Relaxed structures: ScZrPd6

In ScZrPd6, one Zr atom in 4 was replaced by Ti or Hf. All runs used one cell of 32 atoms, in which the atoms and the lattice relaxed.

ScZrPd6 (P4/mmm), relaxed in OFR2 (VASP):
{"group": "P4/mmm", "cell": {"a": 3.961, "c": 7.936}, "sites": [["Pd", "1c", 0.5, 0.5, 0], ["Pd", "1d", 0.5, 0.5, 0.5], ["Pd", "4i", 0, 0.5, 0.2507], ["Sc", "1a", 0, 0, 0], ["Zr", "1b", 0, 0, 0.5]]}

Ti substituting for Zr in ScZrPd6 (P4/mmm), 1 in 4, relaxed in r2SCAN (VASP):
{"group": "I4/mmm", "cell": {"a": 7.948, "c": 15.937}, "sites": [["Pd", "8f", 0.25, 0.25, 0.25], ["Pd", "8h", 0.247, 0.247, 0.5], ["Pd", "16n", 0, 0.2468, 0.3769], ["Pd", "16n", 0, 0.2507, 0.1242], ["Sc", "4d", 0, 0.5, 0.25], ["Sc", "4e", 0, 0, 0.2498], ["Ti", "2b", 0, 0, 0.5], ["Zr", "2a", 0, 0, 0], ["Zr", "4c", 0, 0.5, 0]]}

Ti substituting for Zr in ScZrPd6 (P4/mmm), 1 in 4, relaxed in PBEsol (Quantum ESPRESSO):
{"group": "I4/mmm", "cell": {"a": 7.879, "c": 15.801}, "sites": [["Pd", "8f", 0.25, 0.25, 0.25], ["Pd", "8h", 0.247, 0.247, 0.5], ["Pd", "16n", 0, 0.2468, 0.3766], ["Pd", "16n", 0, 0.2506, 0.1244], ["Sc", "4d", 0, 0.5, 0.25], ["Sc", "4e", 0, 0, 0.2498], ["Ti", "2b", 0, 0, 0.5], ["Zr", "2a", 0, 0, 0], ["Zr", "4c", 0, 0.5, 0]]}

Ti substituting for Zr in ScZrPd6 (P4/mmm), 1 in 4, relaxed in OFR2 (VASP):
{"group": "I4/mmm", "cell": {"a": 7.894, "c": 15.831}, "sites": [["Pd", "8f", 0.25, 0.25, 0.25], ["Pd", "8h", 0.2469, 0.2469, 0.5], ["Pd", "16n", 0, 0.2467, 0.3768], ["Pd", "16n", 0, 0.2507, 0.1243], ["Sc", "4d", 0, 0.5, 0.25], ["Sc", "4e", 0, 0, 0.2497], ["Ti", "2b", 0, 0, 0.5], ["Zr", "2a", 0, 0, 0], ["Zr", "4c", 0, 0.5, 0]]}

Hf substituting for Zr in ScZrPd6 (P4/mmm), 1 in 4, relaxed in r2SCAN (VASP):
{"group": "I4/mmm", "cell": {"a": 7.968, "c": 15.97}, "sites": [["Hf", "2b", 0, 0, 0.5], ["Pd", "8f", 0.25, 0.25, 0.25], ["Pd", "8h", 0.2491, 0.2491, 0.5], ["Pd", "16n", 0, 0.249, 0.3758], ["Pd", "16n", 0, 0.2503, 0.1244], ["Sc", "4d", 0, 0.5, 0.25], ["Sc", "4e", 0, 0, 0.2497], ["Zr", "2a", 0, 0, 0], ["Zr", "4c", 0, 0.5, 0]]}

Hf substituting for Zr in ScZrPd6 (P4/mmm), 1 in 4, relaxed in PBEsol (Quantum ESPRESSO):
{"group": "I4/mmm", "cell": {"a": 7.901, "c": 15.835}, "sites": [["Hf", "2b", 0, 0, 0.5], ["Pd", "8f", 0.25, 0.25, 0.25], ["Pd", "8h", 0.2494, 0.2494, 0.5], ["Pd", "16n", 0, 0.2494, 0.3755], ["Pd", "16n", 0, 0.2502, 0.1246], ["Sc", "4d", 0, 0.5, 0.25], ["Sc", "4e", 0, 0, 0.2498], ["Zr", "2a", 0, 0, 0], ["Zr", "4c", 0, 0.5, 0]]}

Hf substituting for Zr in ScZrPd6 (P4/mmm), 1 in 4, relaxed in OFR2 (VASP):
{"group": "I4/mmm", "cell": {"a": 7.915, "c": 15.864}, "sites": [["Hf", "2b", 0, 0, 0.5], ["Pd", "8f", 0.25, 0.25, 0.25], ["Pd", "8h", 0.2492, 0.2492, 0.5], ["Pd", "16n", 0, 0.2491, 0.3757], ["Pd", "16n", 0, 0.2503, 0.1245], ["Sc", "4d", 0, 0.5, 0.25], ["Sc", "4e", 0, 0, 0.2497], ["Zr", "2a", 0, 0, 0], ["Zr", "4c", 0, 0.5, 0]]}
